Relaxed structures: Na3Ba3AsSb2

Films of Na3Ba3AsSb2 with (10-10) faces were cut to different thicknesses. Each has the bulk's composition, and bare surfaces. Indices refer to the conventional cell of the ordered crystal (P-62m). The in-plane lattice was held at the bulk's, and all atoms relaxed.

The (10-10) surface of Na3Ba3AsSb2 (P-62m), 7.2 Å film, relaxed in HSE06 (VASP):
9
Lattice="8.4082 0 0 0 4.9764 0 0 0 18.7836" pbc="T T F"
Ba 2.195 2.488 6.499
Sb 0.111 0 7.024
Na 5.392 0 7.747
Na 2.274 0 9.392
As 4.154 2.488 9.392
Ba 7.604 2.488 9.392
Na 5.392 0 11.037
Sb 0.111 0 11.76
Ba 2.195 2.488 12.285

The (10-10) surface of Na3Ba3AsSb2 (P-62m), 7.2 Å film, relaxed in PBEsol (Quantum ESPRESSO):
9
Lattice="8.3168 0 0 0 4.9323 0 0 0 18.7836" pbc="T T F"
Ba 2.197 2.466 6.529
Sb 0.114 0 7.052
Na 5.318 0 7.734
Na 2.244 0 9.392
As 4.091 2.466 9.392
Ba 7.515 2.466 9.392
Na 5.318 0 11.05
Sb 0.114 0 11.732
Ba 2.197 2.466 12.254

The (10-10) surface of Na3Ba3AsSb2 (P-62m), 7.2 Å film, relaxed in r2SCAN (VASP):
9
Lattice="8.4204 0 0 0 4.9807 0 0 0 18.7836" pbc="T T F"
Ba 2.203 2.49 6.485
Sb 0.109 0 7.026
Na 5.401 0 7.732
Na 2.284 0 9.392
As 4.155 2.49 9.392
Ba 7.604 2.49 9.392
Na 5.401 0 11.052
Sb 0.109 0 11.757
Ba 2.203 2.49 12.299

The (10-10) surface of Na3Ba3AsSb2 (P-62m), 14.4 Å film, relaxed in HSE06 (VASP):
18
Lattice="8.4082 0 0 0 4.9764 0 0 0 25.9846" pbc="T T F"
Ba 2.205 2.488 6.457
Sb 0.114 0 7.026
Na 5.38 0 7.696
As 4.174 2.488 9.217
Ba 7.582 2.488 9.338
Na 2.253 0 9.354
Na 5.209 0 11.063
Sb 8.399 0 11.824
Ba 2.52 2.488 12.233
Ba 6.724 2.488 13.752
Sb 4.195 0 14.161
Na 1.005 0 14.922
Na 6.458 0 16.63
Ba 3.377 2.488 16.647
As 8.378 2.488 16.767
Na 1.176 0 18.288
Sb 4.318 0 18.958
Ba 6.409 2.488 19.527

The (10-10) surface of Na3Ba3AsSb2 (P-62m), 14.4 Å film, relaxed in PBEsol (Quantum ESPRESSO):
18
Lattice="8.3168 0 0 0 4.9323 0 0 0 25.9846" pbc="T T F"
Ba 2.202 2.466 6.529
Sb 0.117 0 7.093
Na 5.311 0 7.723
As 4.123 2.466 9.272
Na 2.224 0 9.412
Ba 7.498 2.466 9.383
Na 5.153 0 11.086
Sb 8.309 0 11.832
Ba 2.49 2.466 12.253
Ba 6.648 2.466 13.732
Sb 4.15 0 14.152
Na 0.994 0 14.899
Na 6.382 0 16.573
Ba 3.34 2.466 16.602
As 8.282 2.466 16.712
Na 1.152 0 18.262
Sb 4.275 0 18.892
Ba 6.361 2.466 19.456

The (10-10) surface of Na3Ba3AsSb2 (P-62m), 14.4 Å film, relaxed in r2SCAN (VASP):
18
Lattice="8.4204 0 0 0 4.9807 0 0 0 25.9846" pbc="T T F"
Ba 2.213 2.49 6.434
Sb 0.112 0 7.017
Na 5.371 0 7.698
As 4.178 2.49 9.221
Ba 7.592 2.49 9.331
Na 2.249 0 9.354
Na 5.226 0 11.061
Sb 8.418 0 11.818
Ba 2.533 2.49 12.232
Ba 6.743 2.49 13.753
Sb 4.208 0 14.166
Na 1.016 0 14.924
Na 6.46 0 16.631
Ba 3.381 2.49 16.653
As 8.389 2.49 16.763
Na 1.16 0 18.287
Sb 4.322 0 18.968
Ba 6.423 2.49 19.551

The (10-10) surface of Na3Ba3AsSb2 (P-62m), 21.6 Å film, relaxed in HSE06 (VASP):
27
Lattice="8.4082 0 0 0 4.9764 0 0 0 33.1855" pbc="T T F"
Ba 2.208 2.488 6.401
Sb 0.116 0 6.961
Na 5.379 0 7.648
As 4.172 2.488 9.178
Na 2.25 0 9.299
Ba 7.585 2.488 9.273
Na 5.208 0 11.013
Sb 8.404 0 11.753
Ba 2.507 2.488 12.202
Ba 6.732 2.488 13.679
Sb 4.197 0 14.149
Na 0.991 0 14.877
Na 6.434 0 16.593
As 0.003 2.488 16.593
Ba 3.371 2.488 16.593
Na 0.991 0 18.308
Sb 4.197 0 19.036
Ba 6.732 2.488 19.506
Ba 2.507 2.488 20.984
Sb 8.404 0 21.433
Na 5.208 0 22.172
Na 2.25 0 23.886
Ba 7.585 2.488 23.912
As 4.172 2.488 24.008
Na 5.379 0 25.538
Sb 0.116 0 26.225
Ba 2.208 2.488 26.784

The (10-10) surface of Na3Ba3AsSb2 (P-62m), 21.6 Å film, relaxed in PBEsol (Quantum ESPRESSO):
27
Lattice="8.3168 0 0 0 4.9323 0 0 0 33.1855" pbc="T T F"
Ba 2.209 2.466 6.528
Sb 0.121 0 7.083
Na 5.312 0 7.73
As 4.122 2.466 9.286
Na 2.221 0 9.411
Ba 7.501 2.466 9.373
Na 5.15 0 11.092
Sb 8.313 0 11.814
Ba 2.477 2.466 12.271
Ba 6.654 2.466 13.711
Sb 4.151 0 14.183
Na 0.981 0 14.894
Na 6.354 0 16.593
As 0.003 2.466 16.593
Ba 3.339 2.466 16.593
Na 0.981 0 18.291
Sb 4.151 0 19.003
Ba 6.654 2.466 19.475
Ba 2.477 2.466 20.915
Sb 8.313 0 21.371
Na 5.15 0 22.094
Na 2.221 0 23.775
Ba 7.501 2.466 23.812
As 4.122 2.466 23.899
Na 5.312 0 25.456
Sb 0.121 0 26.102
Ba 2.209 2.466 26.658

The (10-10) surface of Na3Ba3AsSb2 (P-62m), 21.6 Å film, relaxed in r2SCAN (VASP):
27
Lattice="8.4204 0 0 0 4.9807 0 0 0 33.1855" pbc="T T F"
Ba 2.207 2.49 6.365
Sb 0.103 0 6.943
Na 5.363 0 7.639
As 4.168 2.49 9.172
Na 2.246 0 9.277
Ba 7.585 2.49 9.262
Na 5.211 0 11.018
Sb 0 0 11.741
Ba 2.516 2.49 12.191
Ba 6.754 2.49 13.677
Sb 4.214 0 14.147
Na 1.015 0 14.875
Na 6.457 0 16.593
As 0.016 2.49 16.593
Ba 3.391 2.49 16.593
Na 1.015 0 18.31
Sb 4.214 0 19.038
Ba 6.754 2.49 19.509
Ba 2.516 2.49 20.994
Sb 0 0 21.445
Na 5.211 0 22.168
Na 2.246 0 23.908
Ba 7.585 2.49 23.924
As 4.168 2.49 24.014
Na 5.363 0 25.547
Sb 0.103 0 26.243
Ba 2.207 2.49 26.821
